MoO2Se (P4/mmm)

MoO2Se was derived from WO2S (P4/mmm; itself made from WO3 by substitution) by replacing S by Se, then replacing W by Mo.

How was it computed?
The geometry is from PBE (GPAW, 800 eV cutoff) under symmetry constraints. Values from PBEsol+U (VASP; U = 3.5 eV on Mo d) and the machine-learned potential PET-OMat-S follow a separate relaxation.

Computing times, on virtual CPUs of a shared server
Method | k-points | One run
PBE (GPAW) | 9×9×7 | 71 s on 2 CPUs
PBEsol+U (VASP) | 9×9×7 | not given
SCAN (VASP) | 9×9×7 | not given
PET-OMat-S | n/a | under 1 s on 1 CPU
One run is the wall time to compute the 4-atom cell from scratch, at fixed geometry with those k-points, plus any analysis of its bands, orbitals and charges, which differs between methods.

A machine-learned potential finds that this structure, once disturbed, distorts and gains at least 152 meV per atom. The density of states is a broadened average over interpolated bands, and can be 20% or more from the value at the Fermi level itself. The Fermi velocity is from interpolated bands, which at times puts it 10 to 20% too low.

Where are the atoms?
{"space_group": "P4/mmm (No. 123)", "abc_angstrom": [3.776, 3.776, 5.114], "angles": [90, 90, 90], "sites": [["O", "2f", 0, 0.5, 0], ["Se", "1b", 0, 0, 0.5], ["Mo", "1a", 0, 0, 0]]}

What is known of its stability?
At 0 K, local-orbital PBE in the program SIESTA finds it unstable, with imaginary vibration at the zone centre (down to 169i cm⁻¹).

What does the calculation predict?
Formation energy (eV/atom): PBE gives −1.233
Volume per atom (Å³): PBE gives 18.23, PBEsol+U gives 17.75, PET-OMat-S gives 18.29
Bulk modulus (GPa): PET-OMat-S gives 121
Density of states at E_F (states/eV per atom): PBE gives 0.18, PBEsol+U gives 0.14
Shear modulus (GPa): PET-OMat-S gives 72
Debye temperature from elasticity (K): PET-OMat-S gives 491
Mean Fermi velocity (10⁵ m/s): PBE gives 4.7

It has no band gap in PBE, and the states at the Fermi level are mainly Mo d and Se p.